Relaxed structures: CaTaNO2

One point defect at a time was put into CaTaNO2: N vacancy; Ca-on-Ta antisite. The perfect cell has 40 atoms. Its lattice was held, and the atoms relaxed.

CaTaNO2 (I4/mcm), relaxed in r2SCAN+SOC:
{"group": "I4/mcm", "cell": {"a": 5.457, "c": 8.146}, "sites": [["Ca", "4b", 0, 0.5, 0.25], ["N", "4a", 0, 0, 0.25], ["O", "8h", 0.1777, 0.3223, 0], ["Ta", "4c", 0, 0, 0]]}

A neutral N vacancy in CaTaNO2 (I4/mcm), 40-atom cell, relaxed in r2SCAN:
{"group": "I422", "cell": {"a": 7.717, "c": 16.307}, "sites": [["Ca", "8g", 0.2473, 0.2473, 0.5], ["Ca", "8j", 0.2483, 0.2517, 0.75], ["N", "2b", 0, 0, 0.5], ["N", "4c", 0, 0.5, 0], ["N", "4d", 0, 0.5, 0.25], ["N", "4e", 0, 0, 0.2487], ["O", "16k", 0.0704, 0.249, 0.3743], ["O", "16k", 0.0705, 0.2474, 0.8779], ["Ta", "4e", 0, 0, 0.132], ["Ta", "4e", 0, 0, 0.3775], ["Ta", "8f", 0, 0.5, 0.1244]]}

A neutral N vacancy in CaTaNO2 (I4/mcm), 40-atom cell, relaxed in PBEsol:
{"group": "I422", "cell": {"a": 7.68, "c": 16.297}, "sites": [["Ca", "8g", 0.2449, 0.2449, 0.5], ["Ca", "8j", 0.2481, 0.2519, 0.75], ["N", "2b", 0, 0, 0.5], ["N", "4c", 0, 0.5, 0], ["N", "4d", 0, 0.5, 0.25], ["N", "4e", 0, 0, 0.2487], ["O", "16k", 0.0722, 0.249, 0.3742], ["O", "16k", 0.0724, 0.2471, 0.8784], ["Ta", "4e", 0, 0, 0.1321], ["Ta", "4e", 0, 0, 0.377], ["Ta", "8f", 0, 0.5, 0.1243]]}

A neutral N vacancy in CaTaNO2 (I4/mcm), 40-atom cell, relaxed in r2SCAN+SOC:
{"group": "I422", "cell": {"a": 7.718, "c": 16.291}, "sites": [["Ca", "8g", 0.2472, 0.2472, 0.5], ["Ca", "8j", 0.2484, 0.2516, 0.75], ["N", "2b", 0, 0, 0.5], ["N", "4c", 0, 0.5, 0], ["N", "4d", 0, 0.5, 0.25], ["N", "4e", 0, 0, 0.2487], ["O", "16k", 0.0703, 0.2491, 0.3743], ["O", "16k", 0.0704, 0.2474, 0.8779], ["Ta", "4e", 0, 0, 0.1318], ["Ta", "4e", 0, 0, 0.3774], ["Ta", "8f", 0, 0.5, 0.1244]]}

A neutral Ca-on-Ta antisite in CaTaNO2 (I4/mcm), 40-atom cell, relaxed in r2SCAN:
{"group": "I4/m", "cell": {"a": 7.717, "c": 16.307}, "sites": [["Ca", "2a", 0, 0, 0], ["Ca", "16i", 0.2464, 0.2483, 0.1225], ["N", "4e", 0, 0, 0.1362], ["N", "4e", 0, 0, 0.378], ["N", "8g", 0, 0.5, 0.1263], ["O", "8h", 0.0751, 0.2481, 0.5], ["O", "8h", 0.0844, 0.2666, 0], ["O", "16i", 0.0726, 0.7493, 0.2541], ["Ta", "2b", 0, 0, 0.5], ["Ta", "4c", 0, 0.5, 0], ["Ta", "4d", 0, 0.5, 0.25], ["Ta", "4e", 0, 0, 0.2508]]}

A neutral Ca-on-Ta antisite in CaTaNO2 (I4/mcm), 40-atom cell, relaxed in PBEsol:
{"group": "I4/m", "cell": {"a": 7.68, "c": 16.297}, "sites": [["Ca", "2a", 0, 0, 0], ["Ca", "16i", 0.246, 0.2484, 0.1224], ["N", "4e", 0, 0, 0.1355], ["N", "4e", 0, 0, 0.3776], ["N", "8g", 0, 0.5, 0.1262], ["O", "8h", 0.0767, 0.2481, 0.5], ["O", "8h", 0.0868, 0.2659, 0], ["O", "16i", 0.0748, 0.7493, 0.2539], ["Ta", "2b", 0, 0, 0.5], ["Ta", "4c", 0, 0.5, 0], ["Ta", "4d", 0, 0.5, 0.25], ["Ta", "4e", 0, 0, 0.2511]]}

A neutral Ca-on-Ta antisite in CaTaNO2 (I4/mcm), 40-atom cell, relaxed in r2SCAN+SOC:
{"group": "I4/m", "cell": {"a": 7.718, "c": 16.291}, "sites": [["Ca", "2a", 0, 0, 0], ["Ca", "16i", 0.2464, 0.2483, 0.1225], ["N", "4e", 0, 0, 0.1362], ["N", "4e", 0, 0, 0.378], ["N", "8g", 0, 0.5, 0.1263], ["O", "8h", 0.075, 0.2481, 0.5], ["O", "8h", 0.0842, 0.2667, 0], ["O", "16i", 0.0724, 0.7493, 0.2542], ["Ta", "2b", 0, 0, 0.5], ["Ta", "4c", 0, 0.5, 0], ["Ta", "4d", 0, 0.5, 0.25], ["Ta", "4e", 0, 0, 0.2509]]}
